Relaxed structures: Co2Fe3

Biaxial strain was applied to Co2Fe3 in the (001) plane. Positive strain is tensile. Indices refer to the conventional cell of the ordered crystal (C2/m). On the cubic axes of the simpler crystal in which Co and Fe aren't told apart, (001) is of the type {433}. The atoms and the rest of the lattice relaxed, so that the only stress is the imposed one.

Co2Fe3 (C2/m), spin-polarized, relaxed in r2SCAN (our DFT code):
{"group": "C2/m", "cell": {"a": 11.693, "b": 4.007, "c": 2.461, "beta": 98.05}, "sites": [["Co", "4i", 0.1, 0.5, 0.3969], ["Fe", "2a", 0, 0, 0], ["Fe", "4i", 0.1998, 0, 0.7853]]}

Co2Fe3 (C2/m), spin-polarized, relaxed in N12 (VASP):
{"group": "C2/m", "cell": {"a": 11.529, "b": 3.944, "c": 2.438, "beta": 98.31}, "sites": [["Co", "4i", 0.1002, 0.5, 0.3931], ["Fe", "2a", 0, 0, 0], ["Fe", "4i", 0.2, 0, 0.7984]]}

Co2Fe3 (C2/m), spin-polarized, relaxed in HSE06 (our DFT code):
{"group": "C2/m", "cell": {"a": 11.803, "b": 4.092, "c": 2.488, "beta": 97.71}, "sites": [["Co", "4i", 0.1002, 0.5, 0.3976], ["Fe", "2a", 0, 0, 0], ["Fe", "4i", 0.1992, 0, 0.7678]]}

Co2Fe3 (C2/m), -2.4% biaxial strain in the (001) plane, spin-polarized, relaxed in r2SCAN (our DFT code):
{"group": "C2/m", "cell": {"a": 11.414, "b": 3.91, "c": 2.5, "beta": 97.5}, "sites": [["Co", "4i", 0.0999, 0.5, 0.3959], ["Fe", "2a", 0, 0, 0], ["Fe", "4i", 0.2, 0, 0.788]]}

Co2Fe3 (C2/m), -2.4% biaxial strain in the (001) plane, spin-polarized, relaxed in PBEsol (our DFT code):
{"group": "C2/m", "cell": {"a": 11.261, "b": 3.851, "c": 2.474, "beta": 97.53}, "sites": [["Co", "4i", 0.1003, 0.5, 0.3945], ["Fe", "2a", 0, 0, 0], ["Fe", "4i", 0.1997, 0, 0.7986]]}

Co2Fe3 (C2/m), -2.4% biaxial strain in the (001) plane, spin-polarized, relaxed in N12 (VASP):
{"group": "C2/m", "cell": {"a": 11.253, "b": 3.849, "c": 2.483, "beta": 97.72}, "sites": [["Co", "4i", 0.1002, 0.5, 0.393], ["Fe", "2a", 0, 0, 0], ["Fe", "4i", 0.1999, 0, 0.8001]]}

Co2Fe3 (C2/m), -2.4% biaxial strain in the (001) plane, spin-polarized, relaxed in HSE06 (our DFT code):
{"group": "C2/m", "cell": {"a": 11.521, "b": 3.993, "c": 2.594, "beta": 97.44}, "sites": [["Co", "4i", 0.1, 0.5, 0.3981], ["Fe", "2a", 0, 0, 0], ["Fe", "4i", 0.2003, 0, 0.7724]]}

Co2Fe3 (C2/m), -1.2% biaxial strain in the (001) plane, spin-polarized, relaxed in r2SCAN (our DFT code):
{"group": "C2/m", "cell": {"a": 11.554, "b": 3.959, "c": 2.478, "beta": 97.76}, "sites": [["Co", "4i", 0.1, 0.5, 0.3964], ["Fe", "2a", 0, 0, 0], ["Fe", "4i", 0.1999, 0, 0.7868]]}

Co2Fe3 (C2/m), -1.2% biaxial strain in the (001) plane, spin-polarized, relaxed in PBEsol (our DFT code):
{"group": "C2/m", "cell": {"a": 11.399, "b": 3.898, "c": 2.454, "beta": 97.84}, "sites": [["Co", "4i", 0.1003, 0.5, 0.3949], ["Fe", "2a", 0, 0, 0], ["Fe", "4i", 0.1998, 0, 0.7976]]}

Co2Fe3 (C2/m), -1.2% biaxial strain in the (001) plane, spin-polarized, relaxed in N12 (VASP):
{"group": "C2/m", "cell": {"a": 11.391, "b": 3.896, "c": 2.46, "beta": 98.01}, "sites": [["Co", "4i", 0.1002, 0.5, 0.3929], ["Fe", "2a", 0, 0, 0], ["Fe", "4i", 0.2, 0, 0.7992]]}

Co2Fe3 (C2/m), -1.2% biaxial strain in the (001) plane, spin-polarized, relaxed in HSE06 (our DFT code):
{"group": "C2/m", "cell": {"a": 11.663, "b": 4.042, "c": 2.566, "beta": 97.39}, "sites": [["Co", "4i", 0.1002, 0.5, 0.3978], ["Fe", "2a", 0, 0, 0], ["Fe", "4i", 0.2002, 0, 0.7694]]}

Co2Fe3 (C2/m), +1.2% biaxial strain in the (001) plane, spin-polarized, relaxed in r2SCAN (our DFT code):
{"group": "C2/m", "cell": {"a": 11.835, "b": 4.055, "c": 2.447, "beta": 98.38}, "sites": [["Co", "4i", 0.1, 0.5, 0.3973], ["Fe", "2a", 0, 0, 0], ["Fe", "4i", 0.1997, 0, 0.7837]]}

Co2Fe3 (C2/m), +1.2% biaxial strain in the (001) plane, spin-polarized, relaxed in PBEsol (our DFT code):
{"group": "C2/m", "cell": {"a": 11.676, "b": 3.993, "c": 2.421, "beta": 98.57}, "sites": [["Co", "4i", 0.1003, 0.5, 0.3958], ["Fe", "2a", 0, 0, 0], ["Fe", "4i", 0.1998, 0, 0.7957]]}

Co2Fe3 (C2/m), +1.2% biaxial strain in the (001) plane, spin-polarized, relaxed in N12 (VASP):
{"group": "C2/m", "cell": {"a": 11.668, "b": 3.991, "c": 2.416, "beta": 98.58}, "sites": [["Co", "4i", 0.1001, 0.5, 0.3934], ["Fe", "2a", 0, 0, 0], ["Fe", "4i", 0.2001, 0, 0.7976]]}

Co2Fe3 (C2/m), +1.2% biaxial strain in the (001) plane, spin-polarized, relaxed in HSE06 (our DFT code):
{"group": "C2/m", "cell": {"a": 11.946, "b": 4.14, "c": 2.472, "beta": 97.95}, "sites": [["Co", "4i", 0.1003, 0.5, 0.3984], ["Fe", "2a", 0, 0, 0], ["Fe", "4i", 0.1991, 0, 0.766]]}

Co2Fe3 (C2/m), +2.4% biaxial strain in the (001) plane, spin-polarized, relaxed in r2SCAN (our DFT code):
{"group": "C2/m", "cell": {"a": 11.975, "b": 4.103, "c": 2.435, "beta": 98.77}, "sites": [["Co", "4i", 0.1001, 0.5, 0.3979], ["Fe", "2a", 0, 0, 0], ["Fe", "4i", 0.1996, 0, 0.7818]]}

Co2Fe3 (C2/m), +2.4% biaxial strain in the (001) plane, spin-polarized, relaxed in PBEsol (our DFT code):
{"group": "C2/m", "cell": {"a": 11.815, "b": 4.041, "c": 2.407, "beta": 98.99}, "sites": [["Co", "4i", 0.1003, 0.5, 0.3963], ["Fe", "2a", 0, 0, 0], ["Fe", "4i", 0.1997, 0, 0.7947]]}

Co2Fe3 (C2/m), +2.4% biaxial strain in the (001) plane, spin-polarized, relaxed in N12 (VASP):
{"group": "C2/m", "cell": {"a": 11.806, "b": 4.038, "c": 2.398, "beta": 98.88}, "sites": [["Co", "4i", 0.1001, 0.5, 0.3944], ["Fe", "2a", 0, 0, 0], ["Fe", "4i", 0.2001, 0, 0.7967]]}

Co2Fe3 (C2/m), +2.4% biaxial strain in the (001) plane, spin-polarized, relaxed in HSE06 (our DFT code):
{"group": "C2/m", "cell": {"a": 12.088, "b": 4.189, "c": 2.461, "beta": 98.17}, "sites": [["Co", "4i", 0.1004, 0.5, 0.3989], ["Fe", "2a", 0, 0, 0], ["Fe", "4i", 0.199, 0, 0.7638]]}

Co2Fe3 (C2/m), +2.4% biaxial strain in the (001) plane, other dimensions held, spin-polarized, relaxed in r2SCAN (our DFT code):
{"group": "C2/m", "cell": {"a": 11.975, "b": 4.103, "c": 2.462, "beta": 98.22}, "sites": [["Co", "4i", 0.1001, 0.5, 0.3976], ["Fe", "2a", 0, 0, 0], ["Fe", "4i", 0.1996, 0, 0.7814]]}

Co2Fe3 (C2/m), +2.4% biaxial strain in the (001) plane, other dimensions held, spin-polarized, relaxed in PBEsol (our DFT code):
{"group": "C2/m", "cell": {"a": 11.815, "b": 4.041, "c": 2.438, "beta": 98.38}, "sites": [["Co", "4i", 0.1004, 0.5, 0.3963], ["Fe", "2a", 0, 0, 0], ["Fe", "4i", 0.1997, 0, 0.7943]]}

Co2Fe3 (C2/m), +2.4% biaxial strain in the (001) plane, other dimensions held, spin-polarized, relaxed in N12 (VASP):
{"group": "C2/m", "cell": {"a": 11.806, "b": 4.038, "c": 2.439, "beta": 98.49}, "sites": [["Co", "4i", 0.1002, 0.5, 0.3938], ["Fe", "2a", 0, 0, 0], ["Fe", "4i", 0.2, 0, 0.796]]}

Co2Fe3 (C2/m), +2.4% biaxial strain in the (001) plane, other dimensions held, spin-polarized, relaxed in HSE06 (our DFT code):
{"group": "C2/m", "cell": {"a": 12.088, "b": 4.189, "c": 2.489, "beta": 97.88}, "sites": [["Co", "4i", 0.1004, 0.5, 0.3984], ["Fe", "2a", 0, 0, 0], ["Fe", "4i", 0.1991, 0, 0.7636]]}
